Tetragonal ZnTiPt6 from first principles

This crystal was modelled from MgTiPt6 (P4/mmm) by replacing Mg by Ca, then replacing Ca by Zn.

r2SCAN: meta-GGA DFT (VASP), gave the structure
PET-MAD-S 1.6: machine-learned potential, relaxed for itself

Computing times, on virtual CPUs of a shared Intel Xeon server
Method | k-points | One run
r2SCAN (VASP) | 10×10×5 | not given
r2SCAN (GPAW) | 10×10×5 | 3.9 min on 8 CPUs
PET-MAD-S 1.6 | n/a | under 1 s on 1 CPU
One run is the wall time to compute the 8-atom cell from scratch, at fixed geometry with those k-points, plus any analysis of its bands, orbitals and charges, which differs between methods.

The density of states is a broadened average over interpolated bands, and can be 20% or more from the value at the Fermi level itself.

Method | Formation energy (eV/atom) | Volume per atom (Å³) | Bulk modulus (GPa) | Density of states at E_F (states/eV per atom)
r2SCAN | −0.705 | 14.92 | n/a | 0.64
PET-MAD-S 1.6 | −0.713 | 14.94 | 192 | n/a

It has no band gap in r2SCAN, and the states at the Fermi level are mainly Pt d.

At 0 K, PET-MAD-S 1.6 finds no imaginary vibration in a supercell of 32 atoms.

The crystal is tetragonal (P4/mmm). Its primitive cell in POSCAR format:
ZnTiPt6
1.0
3.9196 0 0
0 3.9196 0
0 0 7.7707
Zn Ti Pt
1 1 6
Direct
0 0 0
0 0 0.5
0.5 0.5 0
0.5 0.5 0.5
0 0.5 0.253
0 0.5 0.747
0.5 0 0.253
0.5 0 0.747